Relaxed structures: ZrIrGa5

Biaxial strain was applied to ZrIrGa5 in the (001) plane. Positive strain is tensile. Indices refer to the conventional cell of the ordered crystal (P4/mmm). The atoms and the rest of the lattice relaxed, so that the only stress is the imposed one.

ZrIrGa5 (P4/mmm), -2% biaxial strain in the (001) plane, relaxed in r2SCAN (VASP):
{"group": "P4/mmm", "cell": {"a": 4.137, "c": 6.801}, "sites": [["Ga", "1c", 0.5, 0.5, 0], ["Ga", "4i", 0, 0.5, 0.2927], ["Ir", "1b", 0, 0, 0.5], ["Zr", "1a", 0, 0, 0]]}

ZrIrGa5 (P4/mmm), -2% biaxial strain in the (001) plane, relaxed in PBEsol (VASP):
{"group": "P4/mmm", "cell": {"a": 4.118, "c": 6.776}, "sites": [["Ga", "1c", 0.5, 0.5, 0], ["Ga", "4i", 0, 0.5, 0.2917], ["Ir", "1b", 0, 0, 0.5], ["Zr", "1a", 0, 0, 0]]}

ZrIrGa5 (P4/mmm), -1% biaxial strain in the (001) plane, relaxed in r2SCAN (VASP):
{"group": "P4/mmm", "cell": {"a": 4.18, "c": 6.741}, "sites": [["Ga", "1c", 0.5, 0.5, 0], ["Ga", "4i", 0, 0.5, 0.2935], ["Ir", "1b", 0, 0, 0.5], ["Zr", "1a", 0, 0, 0]]}

ZrIrGa5 (P4/mmm), -1% biaxial strain in the (001) plane, relaxed in PBEsol (VASP):
{"group": "P4/mmm", "cell": {"a": 4.16, "c": 6.716}, "sites": [["Ga", "1c", 0.5, 0.5, 0], ["Ga", "4i", 0, 0.5, 0.2924], ["Ir", "1b", 0, 0, 0.5], ["Zr", "1a", 0, 0, 0]]}

ZrIrGa5 (P4/mmm), +1% biaxial strain in the (001) plane, relaxed in r2SCAN (VASP):
{"group": "P4/mmm", "cell": {"a": 4.264, "c": 6.63}, "sites": [["Ga", "1c", 0.5, 0.5, 0], ["Ga", "4i", 0, 0.5, 0.2949], ["Ir", "1b", 0, 0, 0.5], ["Zr", "1a", 0, 0, 0]]}

ZrIrGa5 (P4/mmm), +1% biaxial strain in the (001) plane, relaxed in PBEsol (VASP):
{"group": "P4/mmm", "cell": {"a": 4.244, "c": 6.594}, "sites": [["Ga", "1c", 0.5, 0.5, 0], ["Ga", "4i", 0, 0.5, 0.2934], ["Ir", "1b", 0, 0, 0.5], ["Zr", "1a", 0, 0, 0]]}

ZrIrGa5 (P4/mmm), +2% biaxial strain in the (001) plane, relaxed in r2SCAN (VASP):
{"group": "P4/mmm", "cell": {"a": 4.306, "c": 6.571}, "sites": [["Ga", "1c", 0.5, 0.5, 0], ["Ga", "4i", 0, 0.5, 0.2951], ["Ir", "1b", 0, 0, 0.5], ["Zr", "1a", 0, 0, 0]]}

ZrIrGa5 (P4/mmm), +2% biaxial strain in the (001) plane, relaxed in PBEsol (VASP):
{"group": "P4/mmm", "cell": {"a": 4.286, "c": 6.525}, "sites": [["Ga", "1c", 0.5, 0.5, 0], ["Ga", "4i", 0, 0.5, 0.2934], ["Ir", "1b", 0, 0, 0.5], ["Zr", "1a", 0, 0, 0]]}

ZrIrGa5 (P4/mmm), +2% biaxial strain in the (001) plane, other dimensions held, relaxed in r2SCAN (VASP):
{"group": "P4/mmm", "cell": {"a": 4.306, "c": 6.684}, "sites": [["Ga", "1c", 0.5, 0.5, 0], ["Ga", "4i", 0, 0.5, 0.2962], ["Ir", "1b", 0, 0, 0.5], ["Zr", "1a", 0, 0, 0]]}

ZrIrGa5 (P4/mmm), +2% biaxial strain in the (001) plane, other dimensions held, relaxed in PBEsol (VASP):
{"group": "P4/mmm", "cell": {"a": 4.286, "c": 6.656}, "sites": [["Ga", "1c", 0.5, 0.5, 0], ["Ga", "4i", 0, 0.5, 0.2947], ["Ir", "1b", 0, 0, 0.5], ["Zr", "1a", 0, 0, 0]]}
